Crystal record: SrAg3Si2 (P6/mmm)

SrAg3Si2 was built from SrPt3Si2 (P6/mmm) by replacing Pt by Ag.

We optimised the atoms and lattice with plane-wave r2SCAN in our DFT code, keeping the symmetry. For comparison we relaxed it with PBEsol (our DFT code).

Computing times, on virtual CPUs of a shared Intel Xeon server
Method | k-points | One run
r2SCAN (our DFT code) | 8×8×10 | 94 s on 1 CPU
PBEsol (our DFT code) | 8×8×10 | 34 s on 1 CPU
revTPSS (VASP) | 8×8×10 | not given
HSE06 (our DFT code) | 7×7×8 | 86 s on 6 CPUs
HISS (our DFT code) | 7×7×8 | 85 s on 6 CPUs
One run is the wall time to compute the 6-atom cell from scratch, at fixed geometry with those k-points, plus any analysis of its bands, orbitals and charges, which differs between methods.

A machine-learned potential finds that this structure, once disturbed, distorts and gains at least 21 meV per atom. The plasma energy is the unscreened one, from the bands' slopes on the Fermi surface, which was sampled on a fine grid of its own, and not on the k-mesh. It is not the plasmon's energy, which is shifted by transitions between bands. Among metals that have been measured, Drude fits to optical data mostly come within 10% of such values for simple and noble metals. They are up to about 40% lower for transition metals and their compounds, and lower still for strongly correlated ones. The mean over directions is a root mean square. The product ρλ of resistivity and mean free path follows from the Fermi surface alone, which was sampled on a fine grid of its own, and not on the k-mesh. It assumes one mean free path λ for all electrons, and gives neither ρ nor λ by itself. The smaller it is, the less resistivity a thin film's or wire's surfaces add. As a guide to real films it is rough: among metals that have been measured, fits to resistivity against thickness match it for some, and are larger for most, at times tenfold. The mean over directions is a harmonic one.

data_SrAg3Si2
_symmetry_space_group_name_H-M 'P6/mmm'
_symmetry_Int_Tables_number 191
_cell_length_a 5.845
_cell_length_b 5.845
_cell_length_c 4.077
_cell_angle_alpha 90
_cell_angle_beta 90
_cell_angle_gamma 120
loop_
_atom_site_label
_atom_site_fract_x
_atom_site_fract_y
_atom_site_fract_z
Si1 0.3333 0.6667 0
Sr1 0 0 0
Ag1 0 0.5 0.5

At 0 K, PBEsol finds no imaginary vibration at the zone centre.

Property | Method and value
Formation energy (eV/atom) | r2SCAN gives −0.019, PBEsol gives −0.115
Volume per atom (Å³) | r2SCAN gives 20.10, PBEsol gives 19.42
Drude plasma energy (mean over directions), in eV | r2SCAN gives 5.40, PBEsol gives 5.40
Resistivity times mean free path, ρλ (mean over directions), in 10⁻¹⁶ Ω m² | r2SCAN gives 12.5, PBEsol gives 12.1

It has no band gap in r2SCAN. It has none in HSE06 or HISS either. VdW-DF2 in the program VASP disagrees on the volume per atom, giving 23.07 Å³.